Triclinic NbTa2TiO8 from first principles

NbTa2TiO8 was built from NbV3O8 (C2/m; itself made from VO2 by substitution) by replacing V by Ti, then replacing 66.7% of the Ti by Ta in an ordered pattern.

How was it computed?
VASP relaxed the cell in PBEsol, with PBE PAW potentials (O, Ti_sv, Nb_sv, Ta_pv), a 520 eV cutoff, Gaussian smearing of 0.1 eV. A copy was also relaxed with the machine-learned potential MACE-MPA-0.

Computing times, on virtual CPUs of a shared server
Method | k-points | One run
PBEsol (VASP) | 6×6×7 | 6.1 min on 12 CPUs
MACE-MPA-0 | n/a | under 1 s on 1 CPU
One run is the wall time to compute the 12-atom cell from scratch, at fixed geometry with those k-points, plus any analysis of its bands, orbitals and charges, which differs between methods.

A machine-learned potential finds that this structure, once disturbed, distorts and gains at least 10 meV per atom. PBEsol often misses the gap of magnetic compounds like this one. The spins were started parallel, and another order may lie lower.

What does the calculation predict?
Property | Method and value
Formation energy (eV/atom) | PBEsol gives −2.812, MACE-MPA-0 gives −2.853
Spin moment per atom (μB) | PBEsol gives 0.02
Volume per atom (Å³) | PBEsol gives 11.40, MACE-MPA-0 gives 11.82
Bulk modulus (GPa) | MACE-MPA-0 gives 213

It has no band gap in PBEsol, and the states at the Fermi level are mainly Ti d, Ta d and Nb d.

What is known of its stability?
At 0 K, MACE-MPA-0 finds it unstable, with imaginary vibration at the zone centre (down to 121i cm⁻¹).

Where are the atoms?
The crystal is triclinic (P-1). Its primitive cell in POSCAR format:
NbTa2TiO8
1.0
0.0435 -4.8245 -2.9372
0.0415 -4.8261 2.9399
-4.8259 0.0219 0.0013
O Ta Ti Nb
8 2 1 1
Direct
0.8498 0.8519 0.7041
0.6474 0.65 0.2992
0.6491 0.1418 0.2086
0.3509 0.8582 0.7914
0.3526 0.35 0.7008
0.1502 0.1481 0.2959
0.1425 0.6494 0.209
0.8575 0.3506 0.791
0 0 0
0.5 0 0.5
0 0.5 0.5
0.5 0.5 0